Relaxed structures: In6NAs5

One point defect at a time was put into In6NAs5: As vacancy (site 2 of 3); In vacancy (site 2 of 4); H interstitial. The perfect cell has 36 atoms. Its lattice was held, and the atoms relaxed.

In6NAs5 (Cm), relaxed in r2SCAN:
{"group": "Cm", "cell": {"a": 7.223, "b": 12.572, "c": 7.224, "beta": 109.04}, "sites": [["As", "2a", 0.3396, 0, 0.9955], ["As", "4b", 0.3309, 0.3408, 0.9985], ["As", "4b", 0.3324, 0.1694, 0.5028], ["In", "2a", 0.1622, 0, 0.6072], ["In", "2a", 0.2263, 0.5, 0.1762], ["In", "4b", 0.2096, 0.1676, 0.1208], ["In", "4b", 0.2213, 0.357, 0.6124], ["N", "2a", 0.3335, 0.5, 0.5021]]}

A neutral As vacancy (site 2 of 3) in In6NAs5 (Cm), 36-atom cell, relaxed in r2SCAN:
35
Lattice="1.2294 -6.2858 6.8337 1.2294 6.2858 6.8337 -9.6052 0 6.7931" pbc="T T T"
N -2.474 0 3.365
In -0.401 0 4.131
As -3.461 -1.984 6.783
As -7.132 0 6.799
As -3.461 1.984 6.783
As -0.028 -4.164 6.862
As -0.028 4.164 6.862
In -0.901 -1.68 7.504
In -0.901 1.68 7.504
In -4.742 0 7.977
As -1.148 -2.081 10.141
As -1.148 2.081 10.141
N -4.78 0 10.228
As -4.82 -4.139 10.261
As -8.437 -2.1 10.306
As -8.437 2.1 10.306
As -4.82 4.139 10.261
In -2.644 0 10.931
In -2.258 -4.451 10.954
In -5.865 -1.773 11.021
In -5.865 1.773 11.021
In -2.258 4.451 10.954
In 1.345 -1.801 11.079
In 1.345 1.801 11.079
As -2.352 0 13.592
As -6.03 -1.985 13.685
As -6.03 1.985 13.685
In -7.183 -4.205 14.493
In -3.519 -2.141 14.481
In -3.519 2.141 14.481
In -7.183 4.205 14.493
In 0.006 0 14.807
In -7.311 0 14.932
N -7.179 0 17.146
In -5.052 0 17.814

A neutral As vacancy (site 2 of 3) in In6NAs5 (Cm), 36-atom cell, relaxed in PBEsol:
35
Lattice="1.2307 -6.2655 6.8091 1.2307 6.2655 6.8091 -9.558 0 6.7583" pbc="T T T"
N -2.46 0 3.359
In -0.397 0 4.136
As -0.031 -4.143 6.839
As -3.419 -1.98 6.76
As -7.086 0 6.756
As -3.419 1.98 6.76
As -0.031 4.143 6.839
In -0.856 -1.641 7.458
In -0.856 1.641 7.458
In -4.706 0 7.943
As -1.137 -2.079 10.086
As -1.137 2.079 10.086
As -4.795 -4.124 10.224
N -4.753 0 10.183
As -4.795 4.124 10.224
As -8.397 -2.096 10.263
As -8.397 2.096 10.263
In -2.24 -4.439 10.916
In -2.623 0 10.875
In -2.24 4.439 10.916
In -5.835 -1.764 10.976
In 1.34 -1.793 11.041
In -5.835 1.764 10.976
In 1.34 1.793 11.041
As -2.319 0 13.529
As -5.994 -1.977 13.633
As -5.994 1.977 13.633
In -7.142 -4.198 14.43
In -3.484 -2.132 14.426
In -3.484 2.132 14.426
In -7.142 4.198 14.43
In 0.024 0 14.765
In -7.292 0 14.864
N -7.146 0 17.071
In -5.028 0 17.729

A neutral In vacancy (site 2 of 4) in In6NAs5 (Cm), 36-atom cell, relaxed in r2SCAN:
35
Lattice="1.2294 -6.2858 6.8337 1.2294 6.2858 6.8337 -9.6052 0 6.7931" pbc="T T T"
N -2.331 0 3.367
In -0.231 0 4.122
As -7.006 0 6.676
As -0.057 -4.243 6.792
As -3.728 -1.361 6.81
As 0.144 0 6.795
As -3.728 1.361 6.81
As -0.057 4.243 6.792
In -1.265 -2.03 7.619
In -1.265 2.03 7.619
As -8.361 -2.119 10.208
As -8.361 2.119 10.208
As -4.739 -4.134 10.271
As -1.197 -2.126 10.261
As -1.197 2.126 10.261
As -4.739 4.134 10.271
N -4.729 0 10.54
In -2.166 -4.524 11.026
In -5.795 -1.759 10.964
In 1.37 -1.817 10.969
In -2.68 0 11.033
In -5.795 1.759 10.964
In 1.37 1.817 10.969
In -2.166 4.524 11.026
As -6.008 -2.076 13.615
As -6.008 2.076 13.615
As -2.344 0 13.705
In -7.154 -4.272 14.418
In -7.154 4.272 14.418
In -3.583 -2.248 14.517
In -3.583 2.248 14.517
In -7.087 0 14.828
In 0.05 0 14.839
N -7.17 0 17.033
In -5.056 0 17.759

A neutral In vacancy (site 2 of 4) in In6NAs5 (Cm), 36-atom cell, relaxed in PBEsol:
35
Lattice="1.2307 -6.2655 6.8091 1.2307 6.2655 6.8091 -9.558 0 6.7583" pbc="T T T"
N -2.33 0 3.371
In -0.236 0 4.114
As -6.849 0 6.636
As -0.034 -4.239 6.77
As -3.761 -1.385 6.804
As 0.121 0 6.78
As -3.761 1.385 6.804
As -0.034 4.239 6.77
In -1.286 -2.045 7.582
In -1.286 2.045 7.582
As -4.716 -4.124 10.213
As -8.313 -2.108 10.157
As -1.185 -2.123 10.22
As -8.313 2.108 10.157
As -1.185 2.123 10.22
As -4.716 4.124 10.213
N -4.694 0 10.475
In -5.756 -1.756 10.918
In 1.375 -1.813 10.927
In -5.756 1.756 10.918
In 1.375 1.813 10.927
In -2.161 -4.505 11.002
In -2.654 0 10.996
In -2.161 4.505 11.002
As -5.967 -2.07 13.56
As -5.967 2.07 13.56
As -2.325 0 13.663
In -7.082 -4.291 14.344
In -7.082 4.291 14.344
In -3.525 -2.28 14.428
In -3.525 2.28 14.428
In -7.052 0 14.769
In 0.058 0 14.802
N -7.122 0 16.966
In -5.015 0 17.681

A neutral H interstitial in In6NAs5 (Cm), 36-atom cell, relaxed in r2SCAN:
37
Lattice="1.2294 -6.2858 6.8337 1.2294 6.2858 6.8337 -9.6052 0 6.7931" pbc="T T T"
N -2.383 0 3.399
In -0.26 0 4.088
As -0.088 0 6.718
As 0.012 -4.294 6.798
As -3.648 -2.011 6.799
As -3.648 2.011 6.799
As 0.012 4.294 6.798
As -7.084 0 6.973
In -1.209 -2.15 7.629
In -1.209 2.15 7.629
In -4.711 0 8.106
As -4.699 -4.094 10.236
As -8.402 -2.14 10.226
As -1.242 -2.128 10.235
As -8.402 2.14 10.226
As -1.242 2.128 10.235
As -4.699 4.094 10.236
N -4.77 0 10.311
In -2.185 -4.488 11.003
In 1.246 -1.855 10.989
In -5.862 -1.796 11.008
In -2.667 0 11.014
In -5.862 1.796 11.008
In 1.246 1.855 10.989
In -2.185 4.488 11.003
As -6.006 -1.987 13.625
As -2.289 0 13.639
As -6.006 1.987 13.625
In -7.165 -4.152 14.454
In -3.566 -2.081 14.468
In -3.566 2.081 14.468
In -7.165 4.152 14.454
In -7.356 0 14.644
In 0.066 0 14.854
N -7.62 0 16.837
H -6.631 0 17.134
In -4.499 0 18.062

A neutral H interstitial in In6NAs5 (Cm), 36-atom cell, relaxed in PBEsol:
37
Lattice="1.2307 -6.2655 6.8091 1.2307 6.2655 6.8091 -9.558 0 6.7583" pbc="T T T"
N -2.368 0 3.387
In -0.255 0 4.07
As -0.093 0 6.692
As 0.014 -4.282 6.767
As -3.639 -2.004 6.769
As -3.639 2.004 6.769
As 0.014 4.282 6.767
As -7.047 0 6.952
In -1.206 -2.148 7.597
In -1.206 2.148 7.597
In -4.681 0 8.081
As -4.669 -4.073 10.189
As -8.36 -2.135 10.18
As -1.231 -2.123 10.197
As -8.36 2.135 10.18
As -1.231 2.123 10.197
As -4.669 4.073 10.189
N -4.742 0 10.273
In 1.254 -1.844 10.944
In 1.254 1.844 10.944
In -2.164 -4.478 10.96
In -5.832 -1.786 10.96
In -2.648 0 10.966
In -5.832 1.786 10.96
In -2.164 4.478 10.96
As -5.973 -1.975 13.566
As -2.252 0 13.579
As -5.973 1.975 13.566
In -7.125 -4.133 14.39
In -3.54 -2.065 14.404
In -3.54 2.065 14.404
In -7.125 4.133 14.39
In -7.324 0 14.584
In 0.085 0 14.806
N -7.549 0 16.77
H -6.547 0 17.065
In -4.423 0 18.004
